Relaxed structures: In2O3

Shear strain was applied to In2O3 between [11-20] and [1-100]. The strain is the decrease of the right angle between them, in hundredths of a radian. Only the atoms relaxed in the strained cells.

In2O3 (R-3), relaxed in r2SCAN (our DFT code):
{"group": "R-3", "cell": {"a": 5.551, "c": 15.132}, "sites": [["In", "3a", 0, 0, 0], ["In", "3b", 0, 0, 0.5], ["In", "6c", 0, 0, 0.202], ["O", "18f", 0.0182, 0.3077, 0.0935]]}

In2O3 (R-3), relaxed in LDA (SIESTA):
{"group": "R-3", "cell": {"a": 5.536, "c": 15.077}, "sites": [["In", "3a", 0, 0, 0], ["In", "3b", 0, 0, 0.5], ["In", "6c", 0, 0, 0.2026], ["O", "18f", 0.0193, 0.7124, 0.0939]]}

In2O3 (R-3), +0.75% shear strain between [11-20] and [1-100], relaxed in r2SCAN (our DFT code):
{"group": "P-1", "cell": {"a": 5.533, "b": 5.551, "c": 5.97, "alpha": 62.43, "beta": 62.46, "gamma": 60.32}, "sites": [["In", "1a", 0, 0, 0], ["In", "1h", 0.5, 0.5, 0.5], ["In", "2i", 0.2025, 0.2019, 0.3939], ["O", "2i", 0.1119, 0.7859, 0.7195], ["O", "2i", 0.2141, 0.6171, 0.2803], ["O", "2i", 0.3835, 0.1116, 0.7192]]}

In2O3 (R-3), +0.75% shear strain between [11-20] and [1-100], relaxed in PBEsol (our DFT code):
{"group": "P-1", "cell": {"a": 5.531, "b": 5.549, "c": 5.981, "alpha": 62.49, "beta": 62.52, "gamma": 60.32}, "sites": [["In", "1a", 0, 0, 0], ["In", "1h", 0.5, 0.5, 0.5], ["In", "2i", 0.2018, 0.2012, 0.3959], ["O", "2i", 0.112, 0.7859, 0.7196], ["O", "2i", 0.214, 0.6173, 0.2803], ["O", "2i", 0.3834, 0.1116, 0.7193]]}

In2O3 (R-3), +0.75% shear strain between [11-20] and [1-100], relaxed in LDA (SIESTA):
{"group": "P-1", "cell": {"a": 5.518, "b": 5.536, "c": 5.951, "alpha": 62.41, "beta": 62.44, "gamma": 60.32}, "sites": [["In", "1a", 0, 0, 0], ["In", "1h", 0.5, 0.5, 0.5], ["In", "2i", 0.2031, 0.2025, 0.3921], ["O", "2i", 0.1135, 0.7871, 0.7184], ["O", "2i", 0.2127, 0.6188, 0.2814], ["O", "2i", 0.3821, 0.1129, 0.7183]]}

In2O3 (R-3), +1.5% shear strain between [11-20] and [1-100], relaxed in r2SCAN (our DFT code):
{"group": "P-1", "cell": {"a": 5.515, "b": 5.551, "c": 5.965, "alpha": 62.53, "beta": 62.6, "gamma": 60.65}, "sites": [["In", "1a", 0, 0, 0], ["In", "1h", 0.5, 0.5, 0.5], ["In", "2i", 0.203, 0.2018, 0.3939], ["O", "2i", 0.1121, 0.7859, 0.7196], ["O", "2i", 0.214, 0.6173, 0.2801], ["O", "2i", 0.3841, 0.1115, 0.719]]}

In2O3 (R-3), +1.5% shear strain between [11-20] and [1-100], relaxed in PBEsol (our DFT code):
{"group": "P-1", "cell": {"a": 5.513, "b": 5.549, "c": 5.975, "alpha": 62.59, "beta": 62.66, "gamma": 60.65}, "sites": [["In", "1a", 0, 0, 0], ["In", "1h", 0.5, 0.5, 0.5], ["In", "2i", 0.2023, 0.2011, 0.3959], ["O", "2i", 0.1123, 0.786, 0.7196], ["O", "2i", 0.2139, 0.6175, 0.2802], ["O", "2i", 0.384, 0.1114, 0.7191]]}

In2O3 (R-3), +1.5% shear strain between [11-20] and [1-100], relaxed in LDA (SIESTA):
{"group": "P-1", "cell": {"a": 5.5, "b": 5.536, "c": 5.945, "alpha": 62.51, "beta": 62.58, "gamma": 60.65}, "sites": [["In", "1a", 0, 0, 0], ["In", "1h", 0.5, 0.5, 0.5], ["In", "2i", 0.2035, 0.2024, 0.3921], ["O", "2i", 0.1139, 0.7871, 0.7185], ["O", "2i", 0.2125, 0.619, 0.2813], ["O", "2i", 0.3827, 0.1126, 0.7182]]}

In2O3 (R-3), +2.25% shear strain between [11-20] and [1-100], relaxed in r2SCAN (our DFT code):
{"group": "P-1", "cell": {"a": 5.497, "b": 5.551, "c": 5.959, "alpha": 62.63, "beta": 62.73, "gamma": 60.97}, "sites": [["In", "1a", 0, 0, 0], ["In", "1h", 0.5, 0.5, 0.5], ["In", "2i", 0.2036, 0.2017, 0.3938], ["O", "2i", 0.1123, 0.786, 0.7197], ["O", "2i", 0.2139, 0.6174, 0.2799], ["O", "2i", 0.3846, 0.1114, 0.7188]]}

In2O3 (R-3), +2.25% shear strain between [11-20] and [1-100], relaxed in PBEsol (our DFT code):
{"group": "P-1", "cell": {"a": 5.495, "b": 5.549, "c": 5.97, "alpha": 62.69, "beta": 62.79, "gamma": 60.97}, "sites": [["In", "1a", 0, 0, 0], ["In", "1h", 0.5, 0.5, 0.5], ["In", "2i", 0.2028, 0.201, 0.3958], ["O", "2i", 0.1125, 0.786, 0.7197], ["O", "2i", 0.2137, 0.6176, 0.28], ["O", "2i", 0.3845, 0.1113, 0.7189]]}

In2O3 (R-3), +2.25% shear strain between [11-20] and [1-100], relaxed in LDA (SIESTA):
{"group": "P-1", "cell": {"a": 5.482, "b": 5.537, "c": 5.94, "alpha": 62.61, "beta": 62.71, "gamma": 60.97}, "sites": [["In", "1a", 0, 0, 0], ["In", "1h", 0.5, 0.5, 0.5], ["In", "2i", 0.2039, 0.2023, 0.392], ["O", "2i", 0.1143, 0.7871, 0.7185], ["O", "2i", 0.2123, 0.6192, 0.2811], ["O", "2i", 0.3833, 0.1124, 0.718]]}
